Relaxed structures: CoCr2O4

In CoCr2O4, one Co atom in 4 was replaced by Mn, In or Sb. All runs used one cell of 28 atoms, in which the atoms and the lattice relaxed.

CoCr2O4 (I41/amd), spin-polarized, relaxed in r2SCAN (VASP):
{"group": "I4_1/amd", "origin": 2, "cell": {"a": 5.884, "c": 8.329}, "sites": [["Co", "4a", 0, 0.25, 0.875], ["Cr", "8d", 0, 0, 0.5], ["O", "16h", 0, 0.0221, 0.2612]]}

CoCr2O4 (started in I41/amd), spin-polarized, relaxed in PBEsol (VASP):
{"group": "Fd-3m", "origin": 2, "cell": {"a": 8.236}, "sites": [["Co", "8a", 0.125, 0.125, 0.125], ["Cr", "16d", 0, 0, 0.5], ["O", "32e", 0.0109, 0.0109, 0.7391]]}

Mn substituting for Co in CoCr2O4 (I41/amd), 1 in 4, spin-polarized, relaxed in r2SCAN (VASP):
{"group": "P-4m2", "cell": {"a": 5.904, "c": 8.354}, "sites": [["Co", "1b", 0.5, 0.5, 0], ["Co", "2g", 0, 0.5, 0.7501], ["Cr", "4j", 0, 0.2509, 0.1235], ["Cr", "4k", 0.2508, 0.5, 0.3735], ["Mn", "1d", 0, 0, 0.5], ["O", "4j", 0, 0.2271, 0.8857], ["O", "4j", 0, 0.2767, 0.3602], ["O", "4k", 0.228, 0.5, 0.1348], ["O", "4k", 0.2718, 0.5, 0.6131]]}

Mn substituting for Co in CoCr2O4 (I41/amd), 1 in 4, spin-polarized, relaxed in PBEsol (VASP):
{"group": "P-4m2", "cell": {"a": 5.841, "c": 8.265}, "sites": [["Co", "1b", 0.5, 0.5, 0], ["Co", "2g", 0, 0.5, 0.7502], ["Cr", "4j", 0, 0.251, 0.1234], ["Cr", "4k", 0.2511, 0.5, 0.3735], ["Mn", "1d", 0, 0, 0.5], ["O", "4j", 0, 0.2275, 0.8856], ["O", "4j", 0, 0.2756, 0.3608], ["O", "4k", 0.2284, 0.5, 0.1347], ["O", "4k", 0.2717, 0.5, 0.6133]]}

In substituting for Co in CoCr2O4 (I41/amd), 1 in 4, spin-polarized, relaxed in r2SCAN (VASP):
{"group": "P-4m2", "cell": {"a": 5.95, "c": 8.401}, "sites": [["Co", "1b", 0.5, 0.5, 0], ["Co", "2g", 0, 0.5, 0.751], ["Cr", "4j", 0, 0.2519, 0.12], ["Cr", "4k", 0.2558, 0.5, 0.3718], ["In", "1d", 0, 0, 0.5], ["O", "4j", 0, 0.2247, 0.8845], ["O", "4j", 0, 0.2816, 0.3571], ["O", "4k", 0.2274, 0.5, 0.1337], ["O", "4k", 0.2713, 0.5, 0.6118]]}

In substituting for Co in CoCr2O4 (I41/amd), 1 in 4, spin-polarized, relaxed in PBEsol (VASP):
{"group": "P-4m2", "cell": {"a": 5.895, "c": 8.31}, "sites": [["Co", "1b", 0.5, 0.5, 0], ["Co", "2g", 0, 0.5, 0.7509], ["Cr", "4j", 0, 0.2524, 0.1188], ["Cr", "4k", 0.2569, 0.5, 0.3709], ["In", "1d", 0, 0, 0.5], ["O", "4j", 0, 0.2246, 0.8833], ["O", "4j", 0, 0.2829, 0.3561], ["O", "4k", 0.2276, 0.5, 0.1328], ["O", "4k", 0.2709, 0.5, 0.6119]]}

Sb substituting for Co in CoCr2O4 (I41/amd), 1 in 4, spin-polarized, relaxed in r2SCAN (VASP):
{"group": "P-4m2", "cell": {"a": 5.982, "c": 8.423}, "sites": [["Co", "1b", 0.5, 0.5, 0], ["Co", "2g", 0, 0.5, 0.7508], ["Cr", "4j", 0, 0.2529, 0.118], ["Cr", "4k", 0.2571, 0.5, 0.3699], ["O", "4j", 0, 0.2227, 0.8833], ["O", "4j", 0, 0.287, 0.3529], ["O", "4k", 0.2276, 0.5, 0.1316], ["O", "4k", 0.272, 0.5, 0.611], ["Sb", "1d", 0, 0, 0.5]]}

Sb substituting for Co in CoCr2O4 (I41/amd), 1 in 4, spin-polarized, relaxed in PBEsol (VASP):
{"group": "P-4m2", "cell": {"a": 5.919, "c": 8.355}, "sites": [["Co", "1b", 0.5, 0.5, 0], ["Co", "2g", 0, 0.5, 0.7487], ["Cr", "4j", 0, 0.2534, 0.1168], ["Cr", "4k", 0.258, 0.5, 0.3688], ["O", "4j", 0, 0.2239, 0.8828], ["O", "4j", 0, 0.2881, 0.3512], ["O", "4k", 0.2281, 0.5, 0.1312], ["O", "4k", 0.271, 0.5, 0.6105], ["Sb", "1d", 0, 0, 0.5]]}
